Crystal record: K2AlTlTe4 (I-42m)

This crystal was modelled from KTlTe2 (I4/mcm) by replacing 50% of the Tl by Al in an ordered pattern.

HSE06: hybrid DFT (our DFT code), gave the structure
r2SCAN: meta-GGA DFT (our DFT code), relaxed for itself
PET-OMAD-S+D3(BJ): machine-learned potential, relaxed for itself
r2SCAN+D3(BJ): meta-GGA DFT (VASP), relaxed for itself

Computing times, on virtual CPUs of a shared AMD EPYC server
Method | k-points | One run
HSE06 (our DFT code) | 4×4×4 | 76 s on 2 CPUs
r2SCAN (our DFT code) | 4×4×4 | 50 s on 1 CPU
r2SCAN+D3(BJ) (VASP) | 4×4×4 | not given
HISS (our DFT code) | 3×3×3 | 77 s on 1 CPU
PET-OMAD-S+D3(BJ) | n/a | under 1 s on 1 CPU
One run is the wall time to compute the 8-atom cell from scratch, at fixed geometry with those k-points, plus any analysis of its bands, orbitals and charges, which differs between methods. Semilocal runs correct the energies, forces and stresses of HISS (our DFT code) for a coarse k-mesh, and a single run's time leaves them out.

Spin-orbit coupling is left out of the properties listed below, though the crystal holds Te and Tl.

Property | HSE06 | r2SCAN | PET-OMAD-S+D3(BJ) | r2SCAN+D3(BJ)
Band gap (eV) | 1.40 | 0.92 | n/a | 0.89
Formation energy (eV/atom) | −0.770 | −0.809 | −0.619 | −0.806
Volume per atom (Å³) | 34.57 | 34.43 | 29.95 | 33.23
Bulk modulus (GPa) | n/a | n/a | 25 | n/a
Harmonic-mean electron mass (m_e) | n/a | 0.360 | n/a | 0.328
Harmonic-mean hole mass (m_e) | n/a | 0.68 | n/a | 0.66

In HSE06 the gap is indirect.

At 0 K, HSE06 finds no imaginary vibration at the zone centre. Its HSE06 energy of mixing from KTlTe2 and KAlTe2 in the I4/mcm structure is +5 meV/atom.

The crystal is tetragonal (I-42m). Its primitive cell in POSCAR format:
K2AlTlTe4
1.0
-4.3608 4.3608 3.6357
4.3608 -4.3608 3.6357
4.3608 4.3608 -3.6357
K Te Al Tl
2 4 1 1
Direct
0.25 0.25 0
0.75 0.75 0
0.691 0.191 0.837
0.3541 0.8541 0.163
0.1459 0.309 0.5
0.809 0.6459 0.5
0.75 0.25 0.5
0.25 0.75 0.5

Al has 4 Te at 2.66 Å; Tl has 4 Te at 2.87 Å.